Relaxed structures: Ba2CoNaN

In Ba2CoNaN, a fraction x of the Ba atoms was replaced by Ca. Every composition used one cell of 10 atoms with 4 of these sites, and the atoms and the lattice relaxed.

Ba3CaCo2Na2N2 (Fmmm), unstable to distortion according to a learned potential, relaxed in PBEsol:
{"group": "Fmmm", "cell": {"a": 7.108, "b": 11.228, "c": 11.47}, "sites": [["Ba", "4b", 0, 0, 0.5], ["Ba", "8c", 0, 0.25, 0.25], ["Ca", "4a", 0, 0, 0], ["Co", "8e", 0.25, 0.25, 0], ["N", "8h", 0, 0.2432, 0], ["Na", "8d", 0.25, 0, 0.25]]}

Ba3CaCo2Na2N2 (Fmmm), unstable to distortion according to a learned potential, relaxed in HSE06:
{"group": "Fmmm", "cell": {"a": 7.1, "b": 11.467, "c": 11.661}, "sites": [["Ba", "4b", 0, 0, 0.5], ["Ba", "8c", 0, 0.25, 0.25], ["Ca", "4a", 0, 0, 0], ["Co", "8e", 0.25, 0.25, 0], ["N", "8h", 0, 0.2449, 0], ["Na", "8d", 0.25, 0, 0.25]]}

BaCaCoNaN (Imma), unstable to distortion according to a learned potential, relaxed in PBEsol:
{"group": "Imma", "cell": {"a": 7.134, "b": 7.62, "c": 7.911}, "sites": [["Ba", "4a", 0, 0, 0], ["Ca", "4b", 0, 0, 0.5], ["Co", "4d", 0.25, 0.25, 0.75], ["N", "4e", 0, 0.25, 0.7342], ["Na", "4c", 0.25, 0.25, 0.25]]}

BaCaCoNaN (Imma), unstable to distortion according to a learned potential, relaxed in HSE06:
{"group": "Imma", "cell": {"a": 7.126, "b": 7.762, "c": 8.057}, "sites": [["Ba", "4a", 0, 0, 0], ["Ca", "4b", 0, 0, 0.5], ["Co", "4d", 0.25, 0.25, 0.75], ["N", "4e", 0, 0.25, 0.7372], ["Na", "4c", 0.25, 0.25, 0.25]]}

BaCa3Co2Na2N2 (Fmmm), relaxed in PBEsol:
{"group": "Fmmm", "cell": {"a": 7.136, "b": 10.456, "c": 10.806}, "sites": [["Ba", "4a", 0, 0, 0], ["Ca", "4b", 0, 0, 0.5], ["Ca", "8c", 0, 0.25, 0.25], ["Co", "8d", 0.25, 0, 0.25], ["N", "8i", 0, 0, 0.2586], ["Na", "8e", 0.25, 0.25, 0]]}

BaCa3Co2Na2N2 (Fmmm), relaxed in HSE06:
{"group": "Fmmm", "cell": {"a": 7.123, "b": 10.653, "c": 10.993}, "sites": [["Ba", "4a", 0, 0, 0], ["Ca", "4b", 0, 0, 0.5], ["Ca", "8c", 0, 0.25, 0.25], ["Co", "8d", 0.25, 0, 0.25], ["N", "8i", 0, 0, 0.2572], ["Na", "8e", 0.25, 0.25, 0]]}

Ca2CoNaN (P4/mmm), relaxed in r2SCAN:
{"group": "P4/mmm", "cell": {"a": 5.181, "c": 3.589}, "sites": [["Ca", "2e", 0, 0.5, 0.5], ["Co", "1a", 0, 0, 0], ["N", "1b", 0, 0, 0.5], ["Na", "1c", 0.5, 0.5, 0]]}

Ca2CoNaN (P4/mmm), relaxed in PBEsol:
{"group": "P4/mmm", "cell": {"a": 5.126, "c": 3.574}, "sites": [["Ca", "2e", 0, 0.5, 0.5], ["Co", "1a", 0, 0, 0], ["N", "1b", 0, 0, 0.5], ["Na", "1c", 0.5, 0.5, 0]]}

Ca2CoNaN (P4/mmm), relaxed in HSE06:
{"group": "P4/mmm", "cell": {"a": 5.209, "c": 3.57}, "sites": [["Ca", "2e", 0, 0.5, 0.5], ["Co", "1a", 0, 0, 0], ["N", "1b", 0, 0, 0.5], ["Na", "1c", 0.5, 0.5, 0]]}
